Crystal record: SrFe2ZrO6 (Pmn21)

The starting structure is that of LaScO3 (Pnma), with La replaced by equal parts of Sr and Zr and Sc replaced by Fe in one ordered arrangement.

How was it computed?
Structure relaxed by PBEsol in our DFT code. Also run on that structure: r2SCAN (VASP). Relaxed separately: the machine-learned potential CHGNet 0.3.0.

Computing times, on virtual CPUs of a shared AMD EPYC server
Method | k-points | One run
PBEsol (our DFT code) | 5×6×7 | 2 min on 2 CPUs
r2SCAN (VASP) | 5×6×7 | not given
HSE06 (our DFT code) | 5×6×7 | 97 s on 16 CPUs
CHGNet 0.3.0 | n/a | under 1 s on 1 CPU
One run is the wall time to compute the 20-atom cell from scratch, at fixed geometry with those k-points, plus any analysis of its bands, orbitals and charges, which differs between methods.

PBEsol often misses the gap of magnetic compounds like this one. Bulk SrFe2ZrO6 was computed with parallel spins. At its relaxed geometry under PBEsol, the lower of two antiparallel starts ends about 70 meV per magnetic atom lower, so the moment, gap and stability given are not the ground state's.

Where are the atoms?
{"space_group": "Pmn21 (No. 31)", "abc_angstrom": [7.46, 5.486, 5.205], "angles": [90, 90, 90], "sites": [["O", "2a", 0, 0.7037, 0.4384], ["O", "2a", 0, 0.2336, 0.1472], ["O", "4b", 0.1888, 0.0613, 0.676], ["O", "4b", 0.3001, 0.4892, 0.2696], ["Fe", "4b", 0.2487, 0.7511, 0.4996], ["Sr", "2a", 0, 0.797, 0.9907], ["Zr", "2a", 0, 0.3161, 0.5333]]}

What is known of its stability?
At 0 K, CHGNet 0.3.0 finds no imaginary vibration in a supercell of 80 atoms.

What does the calculation predict?
Formation energy (eV/atom): PBEsol gives −2.255
Spin moment per atom (μB): PBEsol gives 0.61, r2SCAN gives 0.99
Volume per atom (Å³): PBEsol gives 10.65, CHGNet 0.3.0 gives 11.92
Bulk modulus (GPa): CHGNet 0.3.0 gives 130

It has no band gap in PBEsol, and the states at the Fermi level are mainly Fe d. The force field rigid-ion Morse disagrees on the bulk modulus, giving 177 GPa. PBEsol+DMFT in the program w2dynamics has no result, as its moments came out too far above those with which the cell was relaxed.